Relaxed structures: Ga5Al2Sb7

In Ga5Al2Sb7, one Ga atom in 10 (site 1 of 3) was replaced by Si, Cd or Pb. All runs used one cell of 28 atoms, in which the atoms and the lattice relaxed.

Ga5Al2Sb7 (P1), relaxed in r2SCAN:
28
Lattice="6.8713 -3.0727 0.0001 5.4985 3.0755 9.6161 -1.3736 -6.1443 9.6134" pbc="T T T"
Ga 5.502 -1.754 2.753
Sb 3.437 -0.232 3.443
Ga 1.37 -1.757 4.127
Sb 6.185 -3.291 4.808
Ga 4.127 -4.83 5.487
Sb 2.062 -3.305 6.171
Ga 6.866 -1.753 6.863
Sb 4.817 -6.354 7.55
Sb 4.818 -0.208 7.551
Al 2.75 -1.754 8.234
Sb 0.68 -6.361 8.922
Sb 7.552 -3.288 8.923
Ga 5.497 -4.823 9.615
Ga 5.497 1.323 9.616
Sb 3.445 -3.287 10.306
Sb 10.317 -0.213 10.308
Al 1.374 -4.827 10.994
Al 8.246 -1.753 10.995
Sb 6.18 -6.353 11.679
Sb 6.18 -0.207 11.68
Ga 4.129 -1.752 12.368
Sb 8.935 -3.303 13.058
Ga 6.868 -4.828 13.742
Sb 4.812 -3.289 14.422
Ga 2.754 -4.828 15.102
Sb 7.56 -6.375 15.786
Ga 5.493 -1.751 16.477
Al 8.248 -4.825 17.849

Ga5Al2Sb7 (P1), relaxed in HSE06:
28
Lattice="6.8735 -3.0751 -0.0001 5.498 3.0735 9.6211 -1.3744 -6.1494 9.6218" pbc="T T T"
Ga 5.502 -1.757 2.754
Sb 3.437 -0.229 3.442
Ga 1.372 -1.759 4.128
Sb 6.186 -3.294 4.81
Ga 4.128 -4.834 5.494
Sb 2.062 -3.304 6.179
Ga 6.87 -1.757 6.868
Sb 4.816 -6.362 7.557
Sb 4.815 -0.213 7.556
Al 2.75 -1.758 8.243
Sb 0.682 -6.367 8.931
Sb 7.555 -3.293 8.93
Ga 5.498 -4.83 9.622
Ga 5.498 1.319 9.622
Sb 3.442 -3.293 10.312
Sb 10.315 -0.219 10.311
Al 1.374 -4.832 11.001
Al 8.247 -1.758 11.001
Sb 6.182 -6.363 11.686
Sb 6.181 -0.214 11.686
Ga 4.127 -1.757 12.375
Sb 8.935 -3.305 13.063
Ga 6.87 -4.834 13.75
Sb 4.811 -3.295 14.432
Ga 2.753 -4.834 15.116
Sb 7.56 -6.379 15.8
Ga 5.495 -1.758 16.49
Al 8.248 -4.833 17.864

Si substituting for Ga (site 1 of 3) in Ga5Al2Sb7 (P1), 1 in 10, relaxed in r2SCAN:
28
Lattice="6.8824 -3.0548 0.0077 5.534 3.0933 9.6257 -1.3988 -6.1837 9.6335" pbc="T T T"
Si 5.532 -1.748 2.757
Sb 3.481 -0.243 3.451
Ga 1.383 -1.779 4.112
Sb 6.193 -3.262 4.804
Ga 4.104 -4.83 5.471
Sb 2.046 -3.299 6.189
Ga -0.019 -4.84 6.868
Ga 6.889 -1.715 6.887
Sb 4.81 -6.351 7.551
Sb 4.821 -0.195 7.587
Al 2.752 -1.757 8.254
Sb 0.658 -6.392 8.928
Sb 7.556 -3.284 8.944
Ga 5.487 -4.836 9.632
Ga 5.547 1.343 9.641
Sb 3.428 -3.299 10.33
Sb 10.349 -0.175 10.344
Al 1.381 -4.88 10.997
Al 8.262 -1.747 11.016
Sb 6.172 -6.39 11.723
Sb 6.19 -0.212 11.695
Ga 4.135 -1.766 12.387
Sb 8.938 -3.31 13.067
Ga 6.879 -4.842 13.796
Sb 4.821 -3.298 14.448
Ga 2.784 -4.855 15.147
Sb 7.578 -6.401 15.833
Al 8.286 -4.809 17.873

Si substituting for Ga (site 1 of 3) in Ga5Al2Sb7 (P1), 1 in 10, relaxed in PBEsol:
28
Lattice="6.8578 -3.0441 0.0066 5.5121 3.081 9.5919 -1.3936 -6.1582 9.5995" pbc="T T T"
Si 5.512 -1.741 2.748
Sb 3.47 -0.243 3.442
Ga 1.378 -1.772 4.096
Sb 6.173 -3.249 4.786
Ga 4.089 -4.808 5.443
Sb 2.039 -3.287 6.165
Ga -0.018 -4.819 6.841
Ga 6.858 -1.71 6.865
Sb 4.798 -6.318 7.518
Sb 4.801 -0.193 7.563
Al 2.739 -1.75 8.226
Sb 0.655 -6.367 8.89
Sb 7.524 -3.273 8.913
Ga 5.464 -4.819 9.601
Ga 5.526 1.34 9.607
Sb 3.415 -3.285 10.296
Sb 10.316 -0.17 10.308
Al 1.375 -4.865 10.958
Al 8.233 -1.738 10.978
Sb 6.148 -6.367 11.683
Sb 6.164 -0.21 11.653
Ga 4.119 -1.758 12.343
Sb 8.902 -3.304 13.02
Ga 6.849 -4.827 13.752
Sb 4.801 -3.284 14.396
Ga 2.775 -4.836 15.093
Sb 7.55 -6.382 15.778
Al 8.259 -4.787 17.807

Si substituting for Ga (site 1 of 3) in Ga5Al2Sb7 (P1), 1 in 10, relaxed in HSE06:
28
Lattice="6.8888 -3.0881 0.0119 5.515 3.0594 9.6487 -1.3531 -6.1584 9.6467" pbc="T T T"
Si 5.527 -1.774 2.767
Sb 3.48 -0.255 3.448
Ga 1.384 -1.784 4.122
Sb 6.214 -3.281 4.808
Ga 4.127 -4.838 5.487
Ga 4.165 1.302 5.529
Sb 2.071 -3.295 6.199
Ga 0.005 -4.829 6.883
Ga 6.895 -1.758 6.916
Sb 4.847 -6.358 7.563
Sb 4.826 -0.223 7.598
Al 2.757 -1.766 8.276
Sb 0.71 -6.378 8.937
Sb 7.586 -3.315 8.974
Ga 5.509 -4.857 9.66
Ga 5.531 1.31 9.664
Sb 3.446 -3.308 10.344
Sb 10.348 -0.221 10.362
Al 1.401 -4.875 11.018
Al 8.272 -1.785 11.048
Sb 6.213 -6.41 11.742
Sb 6.202 -0.246 11.713
Ga 4.139 -1.781 12.411
Sb 8.958 -3.342 13.092
Ga 6.904 -4.873 13.828
Sb 4.85 -3.311 14.469
Sb 7.626 -6.419 15.866
Al 8.309 -4.841 17.915

Cd substituting for Ga (site 1 of 3) in Ga5Al2Sb7 (P1), 1 in 10, relaxed in r2SCAN:
28
Lattice="6.8875 -3.0799 -0.0171 5.4776 3.0611 9.6628 -1.4055 -6.1686 9.6983" pbc="T T T"
Cd 5.499 -1.754 2.751
Sb 3.332 -0.181 3.479
Ga 1.338 -1.764 4.196
Sb 6.169 -3.362 4.9
Ga 4.135 -4.877 5.59
Sb 2.052 -3.343 6.228
Ga 6.886 -1.785 6.886
Sb 4.793 -6.42 7.638
Sb 4.822 -0.241 7.554
Al 2.744 -1.772 8.288
Sb 0.647 -6.39 9.013
Sb 7.564 -3.296 8.959
Ga 5.513 -4.821 9.647
Ga 5.469 1.28 9.647
Sb 10.276 -0.31 10.263
Sb 3.448 -3.311 10.368
Al 1.344 -4.814 11.083
Al 8.226 -1.787 11.063
Sb 6.212 -6.304 11.699
Sb 6.161 -0.221 11.752
Ga 4.104 -1.771 12.45
Sb 8.941 -3.308 13.151
Ga 6.859 -4.835 13.792
Sb 4.779 -3.324 14.511
Ga 2.691 -4.845 15.21
Sb 7.509 -6.388 15.851
Ga 5.449 -1.799 16.595
Al 8.178 -4.894 17.962

Cd substituting for Ga (site 1 of 3) in Ga5Al2Sb7 (P1), 1 in 10, relaxed in PBEsol:
28
Lattice="6.8608 -3.0673 -0.0179 5.4545 3.0468 9.6254 -1.4 -6.141 9.6614" pbc="T T T"
Cd 5.476 -1.746 2.737
Sb 3.327 -0.19 3.464
Ga 1.331 -1.755 4.182
Sb 6.142 -3.34 4.87
Ga 4.119 -4.854 5.569
Sb 2.042 -3.33 6.202
Ga 6.859 -1.779 6.857
Sb 4.805 -0.239 7.523
Sb 4.774 -6.392 7.609
Al 2.733 -1.764 8.256
Sb 7.533 -3.281 8.924
Sb 0.641 -6.36 8.98
Ga 5.491 -4.802 9.608
Ga 5.445 1.272 9.61
Sb 10.239 -0.306 10.231
Sb 3.437 -3.297 10.329
Al 1.339 -4.793 11.043
Al 8.192 -1.78 11.023
Sb 6.179 -6.281 11.656
Sb 6.135 -0.218 11.709
Ga 4.087 -1.763 12.402
Sb 8.907 -3.296 13.103
Ga 6.831 -4.814 13.737
Sb 4.76 -3.31 14.455
Ga 2.68 -4.824 15.15
Sb 7.48 -6.362 15.787
Ga 5.424 -1.791 16.532
Al 8.141 -4.874 17.893

Cd substituting for Ga (site 1 of 3) in Ga5Al2Sb7 (P1), 1 in 10, relaxed in HSE06:
28
Lattice="6.9073 -3.0856 0.0036 5.5323 3.0888 9.6648 -1.3692 -6.155 9.6497" pbc="T T T"
Cd 5.52 -1.759 2.753
Sb 3.363 -0.165 3.483
Ga 1.366 -1.761 4.175
Sb 6.222 -3.353 4.91
Ga 4.17 -4.867 5.567
Sb 2.088 -3.329 6.216
Ga 6.935 -1.774 6.892
Sb 4.838 -6.413 7.62
Sb 4.866 -0.225 7.558
Al 2.783 -1.756 8.269
Sb 0.69 -6.377 8.981
Sb 7.618 -3.293 8.963
Ga 5.555 -4.816 9.63
Ga 5.519 1.305 9.641
Sb 3.494 -3.29 10.346
Sb 10.344 -0.285 10.28
Al 1.386 -4.794 11.041
Al 8.29 -1.769 11.044
Sb 6.28 -6.287 11.691
Sb 6.232 -0.197 11.74
Ga 4.165 -1.745 12.422
Sb 9.024 -3.275 13.138
Ga 6.939 -4.806 13.766
Sb 4.854 -3.292 14.485
Ga 2.76 -4.817 15.165
Sb 7.6 -6.355 15.832
Ga 5.534 -1.762 16.564
Al 8.273 -4.858 17.931

Pb substituting for Ga (site 1 of 3) in Ga5Al2Sb7 (P1), 1 in 10, relaxed in r2SCAN:
28
Lattice="6.9302 -3.0883 0.0037 5.5584 3.1085 9.7131 -1.4043 -6.229 9.7252" pbc="T T T"
Pb 5.559 -1.762 2.762
Sb 3.275 -0.091 3.545
Ga 1.365 -1.837 4.208
Sb 6.259 -3.453 5.057
Ga 4.134 -4.937 5.629
Sb 2.077 -3.37 6.274
Ga 6.975 -1.748 6.957
Sb 4.875 -0.235 7.604
Sb 4.83 -6.48 7.677
Al 2.781 -1.774 8.324
Sb 0.654 -6.441 9.042
Sb 7.632 -3.309 9.013
Ga 5.544 -4.823 9.644
Ga 5.577 1.286 9.682
Sb 10.331 -0.372 10.227
Sb 3.489 -3.314 10.409
Al 1.394 -4.85 11.082
Al 8.283 -1.817 11.129
Sb 6.385 -6.234 11.721
Sb 6.233 -0.217 11.806
Ga 4.167 -1.777 12.503
Sb 9.043 -3.308 13.223
Ga 6.959 -4.822 13.894
Sb 4.849 -3.326 14.575
Ga 2.77 -4.852 15.306
Sb 7.601 -6.412 15.933
Ga 5.539 -1.795 16.662
Al 8.272 -4.887 18.02

Pb substituting for Ga (site 1 of 3) in Ga5Al2Sb7 (P1), 1 in 10, relaxed in PBEsol:
28
Lattice="6.9063 -3.0733 0.005 5.5435 3.0992 9.6748 -1.4012 -6.2068 9.6862" pbc="T T T"
Pb 5.538 -1.752 2.747
Sb 3.267 -0.092 3.537
Ga 1.362 -1.832 4.19
Sb 6.239 -3.431 5.032
Ga 4.12 -4.913 5.602
Sb 2.069 -3.357 6.251
Ga 6.954 -1.733 6.93
Sb 4.815 -6.451 7.643
Sb 4.859 -0.232 7.577
Al 2.772 -1.766 8.292
Sb 0.646 -6.417 9.003
Sb 7.604 -3.294 8.977
Ga 5.522 -4.804 9.605
Ga 5.565 1.282 9.645
Sb 10.299 -0.367 10.187
Sb 3.477 -3.299 10.372
Al 1.391 -4.837 11.036
Al 8.253 -1.807 11.089
Sb 6.359 -6.212 11.679
Sb 6.211 -0.212 11.76
Ga 4.156 -1.77 12.454
Sb 9.014 -3.296 13.172
Ga 6.935 -4.801 13.844
Sb 4.835 -3.31 14.518
Ga 2.769 -4.833 15.249
Sb 7.579 -6.39 15.869
Ga 5.525 -1.785 16.594
Al 8.246 -4.86 17.946

Pb substituting for Ga (site 1 of 3) in Ga5Al2Sb7 (P1), 1 in 10, relaxed in HSE06:
28
Lattice="6.9329 -3.0979 0.005 5.5503 3.0911 9.7069 -1.3949 -6.2301 9.7264" pbc="T T T"
Pb 5.557 -1.762 2.786
Sb 3.256 -0.092 3.524
Ga 1.359 -1.845 4.204
Sb 6.268 -3.475 5.064
Ga 4.14 -4.945 5.635
Sb 2.078 -3.372 6.27
Ga 6.982 -1.761 6.966
Sb 4.869 -0.25 7.596
Sb 4.837 -6.49 7.681
Al 2.779 -1.782 8.321
Sb 0.663 -6.45 9.036
Sb 7.645 -3.318 9.015
Ga 5.554 -4.836 9.649
Ga 5.566 1.269 9.677
Sb 10.335 -0.381 10.237
Sb 3.486 -3.328 10.399
Al 1.393 -4.856 11.069
Al 8.292 -1.829 11.131
Sb 6.398 -6.258 11.713
Sb 6.23 -0.241 11.795
Ga 4.163 -1.796 12.496
Sb 9.046 -3.328 13.217
Ga 6.966 -4.845 13.889
Sb 4.85 -3.347 14.567
Ga 2.767 -4.87 15.296
Sb 7.615 -6.428 15.935
Ga 5.536 -1.816 16.655
Al 8.278 -4.913 18.029
